Relaxed structures: SrAu2Ga2Sn

Films of SrAu2Ga2Sn with (11-20) faces were cut to different thicknesses. Each has the bulk's composition, and bare surfaces. The in-plane lattice was held at the bulk's, and all atoms relaxed.

SrAu2Ga2Sn (P-3m1), relaxed in r2SCAN:
{"group": "P-3m1", "cell": {"a": 4.494, "c": 7.767}, "sites": [["Au", "2d", "1/3", "2/3", 0.2922], ["Ga", "2d", "1/3", "2/3", 0.7359], ["Sn", "1b", 0, 0, 0.5], ["Sr", "1a", 0, 0, 0]]}

SrAu2Ga2Sn (P-3m1), relaxed in PBEsol:
{"group": "P-3m1", "cell": {"a": 4.501, "c": 7.511}, "sites": [["Au", "2d", "1/3", "2/3", 0.2932], ["Ga", "2d", "1/3", "2/3", 0.7346], ["Sn", "1b", 0, 0, 0.5], ["Sr", "1a", 0, 0, 0]]}

The (11-20) surface of SrAu2Ga2Sn (P-3m1), 4.5 Å film, relaxed in r2SCAN:
12
Lattice="7.7659 0 0 0 7.7828 0 0 0 15.2508" pbc="T T F"
Sn 3.883 3.891 5.921
Ga 2.642 1.011 6.386
Ga 5.124 6.771 6.386
Au 5.347 1.509 6.724
Au 2.419 6.274 6.724
Sr 0 3.891 6.808
Sr 0 0 8.442
Au 2.419 2.383 8.526
Au 5.347 5.4 8.526
Ga 5.124 2.88 8.865
Ga 2.642 4.903 8.865
Sn 3.883 0 9.33

The (11-20) surface of SrAu2Ga2Sn (P-3m1), 4.5 Å film, relaxed in PBEsol:
12
Lattice="7.5105 0 0 0 7.7968 0 0 0 15.2508" pbc="T T F"
Sn 3.755 3.898 6.051
Ga 2.533 1 6.325
Ga 4.978 6.797 6.325
Au 5.19 1.499 6.78
Sr 0 3.898 6.791
Au 2.321 6.297 6.78
Sr 0 0 8.46
Au 2.321 2.399 8.471
Au 5.19 5.398 8.471
Ga 4.978 2.899 8.926
Ga 2.533 4.898 8.926
Sn 3.755 0 9.2

The (11-20) surface of SrAu2Ga2Sn (P-3m1), 6.8 Å film, relaxed in r2SCAN:
18
Lattice="7.7659 0 0 0 7.7828 0 0 0 17.5016" pbc="T T F"
Sn 3.883 3.891 6.34
Ga 2.379 1.139 6.423
Ga 5.386 6.644 6.423
Sr 0 3.891 6.505
Au 5.333 1.43 6.706
Au 2.433 6.353 6.706
Sr 0 0 8.751
Sn 3.883 0 8.751
Au 2.232 2.376 8.751
Ga 5.601 2.909 8.751
Ga 2.165 4.874 8.751
Au 5.534 5.406 8.751
Au 5.333 1.43 10.796
Au 2.433 6.353 10.796
Sr 0 3.891 10.996
Ga 2.379 1.139 11.078
Ga 5.386 6.644 11.078
Sn 3.883 3.891 11.162

The (11-20) surface of SrAu2Ga2Sn (P-3m1), 6.8 Å film, relaxed in PBEsol:
18
Lattice="7.5105 0 0 0 7.7968 0 0 0 17.5016" pbc="T T F"
Sn 3.755 3.898 6.339
Ga 2.323 1.162 6.375
Ga 5.187 6.635 6.375
Sr 0 3.898 6.533
Au 5.16 1.41 6.657
Au 2.351 6.387 6.657
Sr 0 0 8.751
Sn 3.755 0 8.751
Au 2.264 2.432 8.751
Ga 5.413 2.846 8.751
Ga 2.098 4.951 8.751
Au 5.246 5.364 8.751
Au 5.16 1.41 10.844
Au 2.351 6.387 10.844
Sr 0 3.898 10.969
Ga 2.323 1.162 11.126
Ga 5.187 6.635 11.126
Sn 3.755 3.898 11.163

The (11-20) surface of SrAu2Ga2Sn (P-3m1), 9.0 Å film, relaxed in r2SCAN:
24
Lattice="7.7659 0 0 0 7.7828 0 0 0 19.7524" pbc="T T F"
Ga 2.488 1.089 6.382
Ga 5.278 6.694 6.382
Sr 0 3.891 6.546
Sn 3.883 3.891 6.451
Au 5.228 1.446 6.719
Au 2.538 6.337 6.719
Sr 0 0 8.502
Au 2.251 2.494 8.657
Au 5.514 5.289 8.657
Ga 5.834 2.713 8.863
Ga 1.932 5.07 8.863
Sn 3.883 0 8.982
Sn 3.883 3.891 10.77
Ga 1.932 1.179 10.889
Ga 5.834 6.604 10.889
Au 5.514 1.398 11.096
Au 2.251 6.385 11.096
Sr 0 3.891 11.25
Au 2.538 2.445 13.033
Au 5.228 5.337 13.033
Sr 0 0 13.206
Sn 3.883 0 13.302
Ga 5.278 2.802 13.371
Ga 2.488 4.98 13.371

The (11-20) surface of SrAu2Ga2Sn (P-3m1), 9.0 Å film, relaxed in PBEsol:
24
Lattice="7.5105 0 0 0 7.7968 0 0 0 19.7524" pbc="T T F"
Ga 2.379 1.104 6.363
Ga 5.131 6.692 6.363
Sr 0 3.898 6.545
Sn 3.755 3.898 6.475
Au 5.09 1.437 6.686
Au 2.42 6.36 6.686
Sr 0 0 8.52
Au 2.205 2.515 8.661
Au 5.306 5.282 8.661
Sn 3.755 0 8.942
Ga 5.632 2.696 8.857
Ga 1.878 5.101 8.857
Sn 3.755 3.898 10.811
Ga 1.878 1.202 10.896
Ga 5.632 6.594 10.896
Au 5.306 1.383 11.092
Au 2.205 6.414 11.092
Sr 0 3.898 11.233
Au 2.42 2.462 13.067
Au 5.09 5.335 13.067
Sr 0 0 13.207
Sn 3.755 0 13.277
Ga 5.131 2.794 13.389
Ga 2.379 5.003 13.389
